Relaxed structures: PdCu

In PdCu, a fraction x of the Pd atoms was replaced by Zn. Every composition used one cell of 8 atoms with 4 of these sites, and the atoms and the lattice relaxed.

PdCu (Pm-3m), relaxed in SOGGA (VASP):
{"group": "Pm-3m", "cell": {"a": 2.951}, "sites": [["Cu", "1b", 0.5, 0.5, 0.5], ["Pd", "1a", 0, 0, 0]]}

ZnPd3Cu4 (Im-3m), unstable to distortion according to a learned potential, relaxed in PBEsol (our DFT code):
{"group": "Im-3m", "cell": {"a": 5.901}, "sites": [["Cu", "8c", 0.25, 0.25, 0.25], ["Pd", "6b", 0, 0, 0.5], ["Zn", "2a", 0, 0, 0]]}

ZnPd3Cu4 (Im-3m), unstable to distortion according to a learned potential, relaxed in SOGGA (VASP):
{"group": "Im-3m", "cell": {"a": 5.881}, "sites": [["Cu", "8c", 0.25, 0.25, 0.25], ["Pd", "6b", 0, 0, 0.5], ["Zn", "2a", 0, 0, 0]]}

ZnPd3Cu4 (Im-3m), unstable to distortion according to a learned potential, relaxed in HSE06 (our DFT code):
{"group": "Im-3m", "cell": {"a": 5.979}, "sites": [["Cu", "8c", 0.25, 0.25, 0.25], ["Pd", "6b", 0, 0, 0.5], ["Zn", "2a", 0, 0, 0]]}

ZnPdCu2 (P4/mmm), relaxed in r2SCAN (our DFT code):
{"group": "P4/mmm", "cell": {"a": 3.674, "c": 3.783}, "sites": [["Cu", "2e", 0, 0.5, 0.5], ["Pd", "1c", 0.5, 0.5, 0], ["Zn", "1a", 0, 0, 0]]}

ZnPdCu2 (P4/mmm), relaxed in PBEsol (our DFT code):
{"group": "P4/mmm", "cell": {"a": 3.658, "c": 3.76}, "sites": [["Cu", "2e", 0, 0.5, 0.5], ["Pd", "1c", 0.5, 0.5, 0], ["Zn", "1a", 0, 0, 0]]}

ZnPdCu2 (P4/mmm), relaxed in LDA (VASP):
{"group": "P4/mmm", "cell": {"a": 3.625, "c": 3.72}, "sites": [["Cu", "2e", 0, 0.5, 0.5], ["Pd", "1c", 0.5, 0.5, 0], ["Zn", "1a", 0, 0, 0]]}

ZnPdCu2 (P4/mmm), relaxed in SOGGA (VASP):
{"group": "P4/mmm", "cell": {"a": 3.65, "c": 3.746}, "sites": [["Cu", "2e", 0, 0.5, 0.5], ["Pd", "1c", 0.5, 0.5, 0], ["Zn", "1a", 0, 0, 0]]}

ZnPdCu2 (P4/mmm), relaxed in r2SCAN+SOC (our DFT code):
{"group": "P4/mmm", "cell": {"a": 3.674, "c": 3.781}, "sites": [["Cu", "2e", 0, 0.5, 0.5], ["Pd", "1c", 0.5, 0.5, 0], ["Zn", "1a", 0, 0, 0]]}

ZnPdCu2 (P4/mmm), relaxed in HSE06 (our DFT code):
{"group": "P4/mmm", "cell": {"a": 3.703, "c": 3.836}, "sites": [["Cu", "2e", 0, 0.5, 0.5], ["Pd", "1c", 0.5, 0.5, 0], ["Zn", "1a", 0, 0, 0]]}

ZnPdCu2 (P4/mmm), relaxed in WC (SIESTA):
{"group": "P4/mmm", "cell": {"a": 3.659, "c": 3.753}, "sites": [["Cu", "2e", 0, 0.5, 0.5], ["Pd", "1c", 0.5, 0.5, 0], ["Zn", "1a", 0, 0, 0]]}

Zn3PdCu4 (Im-3m), unstable to distortion according to a learned potential, relaxed in PBEsol (our DFT code):
{"group": "Im-3m", "cell": {"a": 5.854}, "sites": [["Cu", "8c", 0.25, 0.25, 0.25], ["Pd", "2a", 0, 0, 0], ["Zn", "6b", 0, 0, 0.5]]}

Zn3PdCu4 (Im-3m), unstable to distortion according to a learned potential, relaxed in SOGGA (VASP):
{"group": "Im-3m", "cell": {"a": 5.837}, "sites": [["Cu", "8c", 0.25, 0.25, 0.25], ["Pd", "2a", 0, 0, 0], ["Zn", "6b", 0, 0, 0.5]]}

Zn3PdCu4 (Im-3m), unstable to distortion according to a learned potential, relaxed in HSE06 (our DFT code):
{"group": "Im-3m", "cell": {"a": 5.953}, "sites": [["Cu", "8c", 0.25, 0.25, 0.25], ["Pd", "2a", 0, 0, 0], ["Zn", "6b", 0, 0, 0.5]]}

ZnCu (Pm-3m), relaxed in SOGGA (VASP):
{"group": "Pm-3m", "cell": {"a": 2.901}, "sites": [["Cu", "1b", 0.5, 0.5, 0.5], ["Zn", "1a", 0, 0, 0]]}

ZnCu (Pm-3m), relaxed in HSE06 (our DFT code):
{"group": "Pm-3m", "cell": {"a": 2.964}, "sites": [["Cu", "1b", 0.5, 0.5, 0.5], ["Zn", "1a", 0, 0, 0]]}
